Relaxed structures: ZrAgGe

Films of ZrAgGe with (001) faces were cut to different thicknesses. Each has the bulk's composition, and bare surfaces. Indices refer to the conventional cell of the ordered crystal (I4/mmm). The in-plane lattice was held at the bulk's, and all atoms relaxed.

The (001) surface of ZrAgGe (I4/mmm), 7.2 Å film, relaxed in PBEsol (GPAW):
6
Lattice="3.8755 0 0 0 3.8755 0 0 0 17.9359" pbc="T T F"
Zr 0 0 6.633
Ge 1.938 1.938 6.611
Ag 1.938 0 8.968
Ag 0 1.938 8.968
Zr 0 0 11.302
Ge 1.938 1.938 11.325

The (001) surface of ZrAgGe (I4/mmm), 14.3 Å film, relaxed in PBEsol (GPAW):
12
Lattice="3.8755 0 0 0 3.8755 0 0 0 25.094" pbc="T T F"
Zr 0 0 6.628
Ge 1.938 1.938 6.668
Ag 1.938 0 8.947
Ag 0 1.938 8.947
Ge 1.938 1.938 10.969
Zr 0 0 11.411
Zr 1.938 1.938 13.683
Ge 0 0 14.125
Ag 1.938 0 16.147
Ag 0 1.938 16.147
Ge 0 0 18.426
Zr 1.938 1.938 18.466

The (001) surface of ZrAgGe (I4/mmm), 21.5 Å film, relaxed in PBEsol (GPAW):
18
Lattice="3.8755 0 0 0 3.8755 0 0 0 32.252" pbc="T T F"
Zr 0 0 6.641
Ge 1.938 1.938 6.683
Ag 1.938 0 8.956
Ag 0 1.938 8.956
Ge 1.938 1.938 10.957
Zr 0 0 11.426
Zr 1.938 1.938 13.663
Ge 0 0 14.147
Ag 1.938 0 16.126
Ag 0 1.938 16.126
Ge 0 0 18.105
Zr 1.938 1.938 18.589
Zr 0 0 20.826
Ge 1.938 1.938 21.295
Ag 1.938 0 23.296
Ag 0 1.938 23.296
Zr 0 0 25.611
Ge 1.938 1.938 25.569
